Relaxed structures: HfS2

Biaxial strain was applied to HfS2 in the (0001) plane. Positive strain is tensile. The atoms and the rest of the lattice relaxed, so that the only stress is the imposed one.

HfS2 (P-3m1), +0.5% biaxial strain in the (0001) plane, relaxed in r2SCAN+D3(BJ) (VASP):
{"group": "P-3m1", "cell": {"a": 3.638, "c": 5.851}, "sites": [["Hf", "1a", 0, 0, 0], ["S", "2d", "1/3", "2/3", 0.2436]]}

HfS2 (P-3m1), +0.5% biaxial strain in the (0001) plane, relaxed in rev-vdW-DF2 (Quantum ESPRESSO):
{"group": "P-3m1", "cell": {"a": 3.644, "c": 5.843}, "sites": [["Hf", "1a", 0, 0, 0], ["S", "2d", "1/3", "2/3", 0.2473]]}

HfS2 (P-3m1), +0.5% biaxial strain in the (0001) plane, relaxed in HSE06+D3(BJ) (VASP):
{"group": "P-3m1", "cell": {"a": 3.596, "c": 5.65}, "sites": [["Hf", "1a", 0, 0, 0], ["S", "2d", "1/3", "2/3", 0.2534]]}

HfS2 (P-3m1), +0.5% biaxial strain in the (0001) plane, relaxed in LDA (SIESTA):
{"group": "P-3m1", "cell": {"a": 3.568, "c": 5.626}, "sites": [["Hf", "1a", 0, 0, 0], ["S", "2d", "1/3", "2/3", 0.2562]]}

HfS2 (P-3m1), +1% biaxial strain in the (0001) plane, relaxed in r2SCAN+D3(BJ) (VASP):
{"group": "P-3m1", "cell": {"a": 3.656, "c": 5.838}, "sites": [["Hf", "1a", 0, 0, 0], ["S", "2d", "1/3", "2/3", 0.2427]]}

HfS2 (P-3m1), +1% biaxial strain in the (0001) plane, relaxed in rev-vdW-DF2 (Quantum ESPRESSO):
{"group": "P-3m1", "cell": {"a": 3.663, "c": 5.83}, "sites": [["Hf", "1a", 0, 0, 0], ["S", "2d", "1/3", "2/3", 0.2464]]}

HfS2 (P-3m1), +1% biaxial strain in the (0001) plane, relaxed in HSE06+D3(BJ) (VASP):
{"group": "P-3m1", "cell": {"a": 3.614, "c": 5.638}, "sites": [["Hf", "1a", 0, 0, 0], ["S", "2d", "1/3", "2/3", 0.2525]]}

HfS2 (P-3m1), +1% biaxial strain in the (0001) plane, relaxed in LDA (SIESTA):
{"group": "P-3m1", "cell": {"a": 3.585, "c": 5.613}, "sites": [["Hf", "1a", 0, 0, 0], ["S", "2d", "1/3", "2/3", 0.2553]]}

HfS2 (P-3m1), +1.5% biaxial strain in the (0001) plane, relaxed in rev-vdW-DF2 (Quantum ESPRESSO):
{"group": "P-3m1", "cell": {"a": 3.681, "c": 5.817}, "sites": [["Hf", "1a", 0, 0, 0], ["S", "2d", "1/3", "2/3", 0.2455]]}

HfS2 (P-3m1), +1.5% biaxial strain in the (0001) plane, relaxed in HSE06+D3(BJ) (VASP):
{"group": "P-3m1", "cell": {"a": 3.632, "c": 5.626}, "sites": [["Hf", "1a", 0, 0, 0], ["S", "2d", "1/3", "2/3", 0.2516]]}

HfS2 (P-3m1), +1.5% biaxial strain in the (0001) plane, relaxed in LDA (SIESTA):
{"group": "P-3m1", "cell": {"a": 3.603, "c": 5.602}, "sites": [["Hf", "1a", 0, 0, 0], ["S", "2d", "1/3", "2/3", 0.2543]]}

HfS2 (P-3m1), +1.5% biaxial strain in the (0001) plane, other dimensions held, relaxed in rev-vdW-DF2 (Quantum ESPRESSO):
{"group": "P-3m1", "cell": {"a": 3.681, "c": 5.855}, "sites": [["Hf", "1a", 0, 0, 0], ["S", "2d", "1/3", "2/3", 0.2441]]}

HfS2 (P-3m1), +1.5% biaxial strain in the (0001) plane, other dimensions held, relaxed in HSE06+D3(BJ) (VASP):
{"group": "P-3m1", "cell": {"a": 3.632, "c": 5.661}, "sites": [["Hf", "1a", 0, 0, 0], ["S", "2d", "1/3", "2/3", 0.2503]]}

HfS2 (P-3m1), +1.5% biaxial strain in the (0001) plane, other dimensions held, relaxed in LDA (SIESTA):
{"group": "P-3m1", "cell": {"a": 3.603, "c": 5.637}, "sites": [["Hf", "1a", 0, 0, 0], ["S", "2d", "1/3", "2/3", 0.2529]]}
